YSc4Ni5 (P4/mmm)

This crystal was modelled from YSc4Ir5 (P4/mmm) by replacing Ir by Ni.

r2SCAN: meta-GGA DFT (VASP), gave the structure
PBEsol: plane-wave DFT (VASP), relaxed for itself
MACE-MPA-0: machine-learned potential, relaxed for itself
vdW-DF2: plane-wave DFT (VASP), at the r2SCAN geometry

Computing times, on virtual CPUs of a shared Intel Xeon server
Method | k-points | One run
r2SCAN (VASP) | 10×10×2 | 4.7 min on 6 CPUs
PBEsol (VASP) | 10×10×2 | 2.8 min on 2 CPUs
vdW-DF2 (VASP) | 10×10×2 | 6.8 min on 1 CPU
MACE-MPA-0 | n/a | under 1 s on 1 CPU
One run is the wall time to compute the 10-atom cell from scratch, at fixed geometry with those k-points, plus any analysis of its bands, orbitals and charges, which differs between methods.

In a related crystal, the density of states at E_F still moved on a denser k-mesh. The properties listed below are for a state with no moment on Ni. vdW-DF2 is the second nonlocal van der Waals functional, made for molecules. The density of states is a broadened average over interpolated bands, and can be 20% or more from the value at the Fermi level itself.

Formation energy (eV/atom): r2SCAN gives −0.446, PBEsol gives −0.461, MACE-MPA-0 gives −0.466
Volume per atom (Å³): r2SCAN gives 16.28, PBEsol gives 15.86, MACE-MPA-0 gives 16.68
Bulk modulus (GPa): MACE-MPA-0 gives 101
Density of states at E_F (states/eV per atom): r2SCAN gives 0.58, PBEsol gives 0.62, vdW-DF2 gives 0.64

It has no band gap in r2SCAN, and the states at the Fermi level are mainly Ni d and Sc d.

At 0 K, MACE-MPA-0 finds no imaginary vibration in a supercell of 40 atoms.

The crystal is tetragonal (P4/mmm). Its primitive cell in POSCAR format:
YSc4Ni5
1.0
-3.2019 0 0
0 -3.2019 0
0 0 15.8835
Sc Y Ni
4 1 5
Direct
0 0 0.209
0 0 0.791
0 0 0.4033
0 0 0.5967
0 0 0
0.5 0.5 0.5
0.5 0.5 0.1185
0.5 0.5 0.8815
0.5 0.5 0.3082
0.5 0.5 0.6918